Monoclinic HfV3O8 from first principles

HfV3O8 was modelled from HfTi3O8 (Cm; itself made from TiO2 by substitution) by replacing Ti by V.

We optimised the atoms and lattice with plane-wave PBEsol in VASP, keeping the symmetry. For comparison we relaxed it with the machine-learned potential PET-OMat-S.

Computing times, on virtual CPUs of a shared server
Method | k-points | One run
PBEsol (VASP) | 9×9×5 | 4.6 min on 12 CPUs
PET-OMat-S | n/a | under 1 s on 1 CPU
One run is the wall time to compute the 12-atom cell from scratch, at fixed geometry with those k-points, plus any analysis of its bands, orbitals and charges, which differs between methods.

The density of states is a broadened average over interpolated bands, and can be 20% or more from the value at the Fermi level itself. PBEsol often misses the gap of magnetic compounds like this one. The spins were started parallel, and another order may lie lower.

data_HfV3O8
_symmetry_space_group_name_H-M 'Cm'
_symmetry_Int_Tables_number 8
_cell_length_a 12.208
_cell_length_b 3.776
_cell_length_c 6.466
_cell_angle_alpha 90
_cell_angle_beta 106.5
_cell_angle_gamma 90
loop_
_atom_site_label
_atom_site_fract_x
_atom_site_fract_y
_atom_site_fract_z
O1 0.0572 0 0.3618
O2 0.6242 0 0.7015
O3 0.1444 0 0.0022
O4 0.9454 0 0.6319
O5 0.7387 0 0.3437
O6 0.8694 0 0.0201
O7 0.2537 0 0.6389
O8 0.3649 0 0.3082
V1 0.0994 0 0.7024
V2 0.1993 0 0.2769
V3 0.9039 0 0.3008
Hf1 0.7995 0 0.7116

Method | Formation energy (eV/atom) | Spin moment per atom (μB) | Volume per atom (Å³) | Density of states within 0.4 eV of E_F (states/eV per atom)
PBEsol | −2.691 | 0.25 | 11.91 | 0.41
PET-OMat-S | n/a | n/a | 12.77 | n/a

It has no band gap in PBEsol, and the states at the Fermi level are mainly V d.

At 0 K, PET-OMat-S finds it unstable, with imaginary vibration at the zone centre (down to 176i cm⁻¹).